Relaxed structures: Cs2Ni3P2I2

Biaxial strain was applied to Cs2Ni3P2I2 in the (100) plane. Positive strain is tensile. Indices refer to the conventional cell of the ordered crystal (Fmm2). The atoms and the rest of the lattice relaxed, so that the only stress is the imposed one.

Cs2Ni3P2I2 (Fmm2), -1% biaxial strain in the (100) plane, relaxed in PBEsol (VASP):
{"group": "Fmm2", "cell": {"a": 6.347, "b": 14.789, "c": 10.764}, "sites": [["Cs", "8c", 0, 0.144, 0.5003], ["I", "8c", 0, 0.1278, 0.168], ["Ni", "4a", 0, 0, 0.0065], ["Ni", "8d", 0.2444, 0, 0.2458], ["P", "8c", 0, 0.0764, 0.8326]]}

Cs2Ni3P2I2 (Fmm2), -0.5% biaxial strain in the (100) plane, relaxed in PBEsol (VASP):
{"group": "Fmm2", "cell": {"a": 6.325, "b": 14.864, "c": 10.819}, "sites": [["Cs", "8c", 0, 0.1439, 0.4995], ["I", "8c", 0, 0.1271, 0.1678], ["Ni", "4a", 0, 0, 0.0065], ["Ni", "8d", 0.2447, 0, 0.246], ["P", "8c", 0, 0.076, 0.8335]]}

Cs2Ni3P2I2 (Fmm2), +0.5% biaxial strain in the (100) plane, relaxed in PBEsol (VASP):
{"group": "Fmm2", "cell": {"a": 6.28, "b": 15.013, "c": 10.927}, "sites": [["Cs", "8c", 0, 0.1435, 0.5021], ["I", "8c", 0, 0.1258, 0.8327], ["Ni", "4a", 0, 0, 0.9933], ["Ni", "8d", 0.2453, 0, 0.7537], ["P", "8c", 0, 0.0753, 0.1648]]}

Cs2Ni3P2I2 (Fmm2), +1% biaxial strain in the (100) plane, relaxed in PBEsol (VASP):
{"group": "Fmm2", "cell": {"a": 6.258, "b": 15.088, "c": 10.982}, "sites": [["Cs", "8c", 0, 0.1433, 0.497], ["I", "8c", 0, 0.1251, 0.1671], ["Ni", "4a", 0, 0, 0.0067], ["Ni", "8d", 0.2456, 0, 0.2465], ["P", "8c", 0, 0.0749, 0.8361]]}

Cs2Ni3P2I2 (Fmm2), +1% biaxial strain in the (100) plane, other dimensions held, relaxed in PBEsol (VASP):
{"group": "Fmm2", "cell": {"a": 6.303, "b": 15.088, "c": 10.982}, "sites": [["Cs", "8c", 0, 0.1429, 0.4979], ["I", "8c", 0, 0.1244, 0.1672], ["Ni", "4a", 0, 0, 0.0059], ["Ni", "8d", 0.2464, 0, 0.2467], ["P", "8c", 0, 0.075, 0.8353]]}
